Monoclinic Ba2HgPSb from first principles

The starting structure is a calculated one from the Alexandria database (agm005002806).

Method
We optimised the atoms and lattice with plane-wave HSE06 in our DFT code, keeping the symmetry. We then ran TASK (VASP) on the result. For comparison we relaxed it with r2SCAN (our DFT code) and PBEsol (our DFT code).

Computing times, on virtual CPUs of a shared AMD EPYC server
Method | k-points | One run
HSE06 (our DFT code) | 3×5×3 | 73 s on 2 CPUs
HSE06 (VASP) | 2×3×2 | not given
PBEsol (our DFT code) | 3×5×3 | 34 s on 1 CPU
r2SCAN (our DFT code) | 3×5×3 | 72 s on 1 CPU
TASK (VASP) | 3×5×3 | not given
HISS+SOC (our DFT code) | 2×3×2 | 4.1 min on 4 CPUs
One run is the wall time to compute the 10-atom cell from scratch, at fixed geometry with those k-points, plus any analysis of its bands, orbitals and charges, which differs between methods. Semilocal runs correct the energies, forces and stresses of HSE06 (VASP) for a coarse k-mesh, and a single run's time leaves them out.

Spin-orbit coupling is left out of the properties listed below, though the crystal holds Hg and Sb. The formation energy's elemental references include orthorhombic P. TASK is a meta-GGA for band gaps, whose exchange depends strongly on the kinetic energy density, with LDA correlation.

Structure
Monoclinic, P21/m (No. 11), with a = 8.074 Å, b = 4.702 Å, c = 9.919 Å, β = 106.9°
P 2e (0.166, 1/4, 0.175)
Sb 2e (0.305, 1/4, 0.697)
Ba 2e (0.187, 3/4, 0.393), 2e (0.776, 1/4, 0.031)
Hg 2e (0.486, 1/4, 0.262)

Hg has 1 P at 2.48 and 2 Sb at 2.85 Å.

Stability
At 0 K, PBEsol finds no imaginary vibration at the zone centre.

Properties
Band gap (eV): HSE06 gives 0.77, r2SCAN gives 0.51, TASK gives 1.02, PBEsol gives 0.16
Formation energy (eV/atom): HSE06 gives −0.981, r2SCAN gives −1.027, PBEsol gives −0.867
Volume per atom (Å³): HSE06 gives 36.03, r2SCAN gives 36.04, PBEsol gives 34.30
Bulk modulus (GPa): PBEsol gives 31
Harmonic-mean electron mass (m_e): TASK gives 0.256
Harmonic-mean hole mass (m_e): r2SCAN gives 0.16, TASK gives 0.20
Shear modulus (GPa): PBEsol gives 16

In HSE06 the gap is indirect; the valence edge is mainly Sb p and P p. The machine-learned potential PET-OMAD-S+D3(BJ) has no result, as it relaxes the parent to another structure.